Relaxed structures: LiNiF3

One point defect at a time was put into LiNiF3: Ni-on-Li antisite; Ni vacancy (site 2 of 2). The perfect cell has 40 atoms. Its lattice was held, and the atoms relaxed.

LiNiF3 (R-3), spin-polarized, relaxed in r2SCAN (VASP):
{"group": "R-3", "cell": {"a": 5.046, "c": 13.863}, "sites": [["F", "18f", 0.0148, 0.6972, 0.0897], ["Li", "6c", 0, 0, 0.2005], ["Ni", "3a", 0, 0, 0], ["Ni", "3b", 0, 0, 0.5]]}

LiNiF3 (R-3), spin-polarized, relaxed in PBEsol (Quantum ESPRESSO):
{"group": "R-3", "cell": {"a": 5.055, "c": 13.775}, "sites": [["F", "18f", 0.0149, 0.6469, 0.7561], ["Li", "6c", 0, 0, 0.2033], ["Ni", "3a", 0, 0, 0], ["Ni", "3b", 0, 0, 0.5]]}

A neutral Ni-on-Li antisite in LiNiF3 (R-3), 40-atom cell, spin-polarized, relaxed in r2SCAN (VASP) (doubtful: the result may have an error that comes from the set-up or the analysis):
{"group": "R3", "cell": {"a": 10.093, "c": 13.863}, "sites": [["F", "9b", 0.0018, 0.8439, 0.9097], ["F", "9b", 0.0059, 0.3252, 0.2428], ["F", "9b", 0.0065, 0.8285, 0.244], ["F", "9b", 0.0152, 0.1741, 0.4244], ["F", "9b", 0.0157, 0.6762, 0.4235], ["F", "9b", 0.1533, 0.4848, 0.4178], ["F", "9b", 0.157, 0.0021, 0.0889], ["F", "9b", 0.1756, 0.6845, 0.2443], ["Li", "3a", 0, 0, 0.2008], ["Li", "9b", 0.0079, 0.5035, 0.2022], ["Li", "9b", 0.1671, 0.8322, 0.1329], ["Ni", "3a", 0, 0, 0.0031], ["Ni", "3a", 0, 0, 0.501], ["Ni", "3a", 0, 0, 0.8083], ["Ni", "9b", 0.0041, 0.5012, 0.9992], ["Ni", "9b", 0.1682, 0.83, 0.8326]]}

A neutral Ni-on-Li antisite in LiNiF3 (R-3), 40-atom cell, spin-polarized, relaxed in PBEsol (Quantum ESPRESSO) (doubtful: the result may have an error that comes from the set-up or the analysis):
{"group": "R3", "cell": {"a": 10.109, "c": 13.775}, "sites": [["F", "9b", 0.0044, 0.8453, 0.9101], ["F", "9b", 0.0055, 0.3233, 0.2431], ["F", "9b", 0.0062, 0.8255, 0.2442], ["F", "9b", 0.0172, 0.675, 0.4229], ["F", "9b", 0.0179, 0.1753, 0.4236], ["F", "9b", 0.1545, 0.4858, 0.4186], ["F", "9b", 0.1585, 0.0054, 0.0892], ["F", "9b", 0.1754, 0.1555, 0.5767], ["Li", "3a", 0, 0, 0.2049], ["Li", "9b", 0.0086, 0.5036, 0.2026], ["Li", "9b", 0.1668, 0.8317, 0.1312], ["Ni", "3a", 0, 0, 0.0037], ["Ni", "3a", 0, 0, 0.4998], ["Ni", "3a", 0, 0, 0.8102], ["Ni", "9b", 0.0019, 0.5003, 0.9991], ["Ni", "9b", 0.1679, 0.8304, 0.8326]]}

A neutral Ni vacancy (site 2 of 2) in LiNiF3 (R-3), 40-atom cell, spin-polarized, relaxed in r2SCAN (VASP):
{"group": "R-3", "cell": {"a": 10.093, "c": 13.863}, "sites": [["F", "18f", 0.0011, 0.8232, 0.2501], ["F", "18f", 0.0012, 0.3207, 0.249], ["F", "18f", 0.0025, 0.846, 0.9071], ["F", "18f", 0.0363, 0.1957, 0.4221], ["Li", "6c", 0, 0, 0.2013], ["Li", "18f", 0.025, 0.511, 0.2069], ["Ni", "3a", 0, 0, 0], ["Ni", "9d", 0, 0.5, 0.5], ["Ni", "9e", 0, 0.5, 0]]}

A neutral Ni vacancy (site 2 of 2) in LiNiF3 (R-3), 40-atom cell, spin-polarized, relaxed in PBEsol (Quantum ESPRESSO):
{"group": "R-3", "cell": {"a": 10.109, "c": 13.775}, "sites": [["F", "18f", 0, 0.3174, 0.2486], ["F", "18f", 0.0012, 0.18, 0.7497], ["F", "18f", 0.0059, 0.8489, 0.9079], ["F", "18f", 0.038, 0.1958, 0.4229], ["Li", "6c", 0, 0, 0.2057], ["Li", "18f", 0.0267, 0.5115, 0.2084], ["Ni", "3a", 0, 0, 0], ["Ni", "9d", 0, 0.5, 0.5], ["Ni", "9e", 0, 0.5, 0]]}
